Trigonal Co2AgAl4 from first principles

The starting structure is that of Al (Fm-3m), with 2/7 of the Al replaced by Co and 1/7 of the Al replaced by Ag in one ordered arrangement.

Our DFT code relaxed the cell in PBEsol, with our DFT code's soft PAW datasets, plane waves to 420 eV, Gaussian smearing of 0.1 eV. That geometry also served for r2SCAN (VASP). A copy was also relaxed with the machine-learned potential MACE-MPA-0.

Computing times, on virtual CPUs of a shared AMD EPYC server
Method | k-points | One run
PBEsol (our DFT code) | 15×15×15 | 2 min on 2 CPUs
r2SCAN (VASP) | 15×15×15 | not given
MS0 (VASP) | 15×15×15 | not given
MACE-MPA-0 | n/a | under 1 s on 1 CPU
PBEsol+DMFT (w2dynamics) | 14×14×14 | not given
One run is the wall time to compute the 7-atom cell from scratch, at fixed geometry with those k-points, plus any analysis of its bands, orbitals and charges, which differs between methods. DMFT's k-points and times are for primitive cells, which can have fewer atoms, and one run covers its bands and all the iterations of its loop.

Bulk Co2AgAl4 was computed with parallel spins. At its relaxed geometry under PBEsol, one antiparallel start ends within 15 meV per magnetic atom, so the true order is left open.

The crystal is trigonal (R-3m). Its primitive cell in JSON:
{"lattice_angstrom": [[1.3913, 2.4098, 0.0], [2.7826, 0.0, 0.0], [-1.3913, -0.8033, -14.3582]], "species": ["Al", "Al", "Al", "Al", "Co", "Co", "Ag"], "fractional": [[0.6389, 0.6389, 0.9167], [0.2209, 0.2209, 0.6628], [0.7791, 0.7791, 0.3372], [0.3611, 0.3611, 0.0833], [0.9297, 0.9297, 0.7892], [0.0703, 0.0703, 0.2108], [0.5, 0.5, 0.5]]}

At 0 K, PBEsol finds no imaginary vibration at the zone centre.

Method | Formation energy (eV/atom) | Spin moment per atom (μB) | Volume per atom (Å³) | Bulk modulus (GPa)
PBEsol | −0.192 | 0.17 | 13.75 | 127
MACE-MPA-0 | −0.185 | n/a | 14.02 | 111
r2SCAN | n/a | 0.25 | n/a | n/a

It has no band gap in PBEsol. The force field EAM disagrees on the volume per atom, giving 15.05 Å³. Dynamical mean-field theory (PBEsol+DMFT in w2dynamics; U = 7.3 eV and J = 0.88 eV on Co d) describes the paramagnet at 600 K. Such results depend on U and J. The paramagnet is a Fermi liquid. It has a mass enhancement of 1.6 and no large unscreened d moment.